Relaxed structures: CdO

One point defect at a time was put into CdO: O vacancy; Cd vacancy; Cu interstitial. The perfect cell has 32 atoms. Its lattice was held, and the atoms relaxed.

A neutral Cu interstitial in CdO (Fm-3m), 32-atom cell, relaxed in PBE (Quantum ESPRESSO):
{"group": "I-43m", "cell": {"a": 9.558}, "sites": [["Cd", "8c", 0.1484, 0.1484, 0.1484], ["Cd", "24g", 0.1201, 0.1201, 0.6279], ["Cu", "2a", 0, 0, 0], ["O", "8c", 0.1267, 0.1267, 0.8733], ["O", "24g", 0.1169, 0.3727, 0.6273]]}
